Mg2CdCo4O7 (R3m)

Mg2CdCo4O7 was modelled from Mg2CdZn4O7 (R3m; itself made from ZnO by substitution) by replacing Zn by Co.

r2SCAN: meta-GGA DFT (VASP), gave the structure
PBEsol: plane-wave DFT (VASP), relaxed for itself
MACE-MPA-0: machine-learned potential, relaxed for itself

Computing times, on virtual CPUs of a shared Intel Xeon server
Method | k-points | One run
r2SCAN (VASP) | 11×11×11 | not given
PBEsol (VASP) | 11×11×11 | not given
MACE-MPA-0 | n/a | under 1 s on 1 CPU
PBEsol+DMFT (w2dynamics) | 12×12×12 | 32 min on 16 CPUs
One run is the wall time to compute the 14-atom cell from scratch, at fixed geometry with those k-points, plus any analysis of its bands, orbitals and charges, which differs between methods. DMFT's k-points and times are for primitive cells, which can have fewer atoms, and one run covers its bands and all the iterations of its loop.

r2SCAN often misses the gap of magnetic compounds like this one. The spins were started parallel, and another order may lie lower.

The crystal is trigonal (R3m). Its primitive cell in fractional coordinates:
a, b, c = 3.253, 3.253, 18.923 Å; α, β, γ = 94.93°, 90°, 60°
O 0.318 0.3641 0.0461
O 0.6056 0.7889 0.1833
O 0.893 0.2139 0.3209
O 0.1801 0.6399 0.4598
O 0.4671 0.0659 0.5988
O 0.7547 0.4905 0.7358
O 0.03 0.9399 0.9099
Mg 0.1452 0.7095 0.5643
Mg 0.4322 0.1356 0.7034
Co 0.996 0.008 0.012
Co 0.2833 0.4334 0.1501
Co 0.5708 0.8584 0.2876
Co 0.8584 0.2833 0.4249
Cd 0.7156 0.5688 0.8532

Formation energy (eV/atom): r2SCAN gives −1.607, PBEsol gives −1.266
Spin moment per atom (μB): r2SCAN gives 0.86, PBEsol gives 0.81
Volume per atom (Å³): r2SCAN gives 12.33, PBEsol gives 11.76, MACE-MPA-0 gives 12.84
Bulk modulus (GPa): MACE-MPA-0 gives 130

It has no band gap in r2SCAN, and the states at the Fermi level are mainly Co d. Dynamical mean-field theory (PBEsol+DMFT in w2dynamics; U = 8.1 eV and J = 0.88 eV on Co d; a static U of 8 eV on O p) describes the paramagnet at 600 K. Such results depend on U and J, and a gap is typically 0.6 eV off. The paramagnet is an insulator, whose gap is set by a wide band with few states. It has a gap of about 1.3 eV and unscreened d moments of up to 2.9 μB.

At 0 K, MACE-MPA-0 finds no imaginary vibration in a supercell of 56 atoms.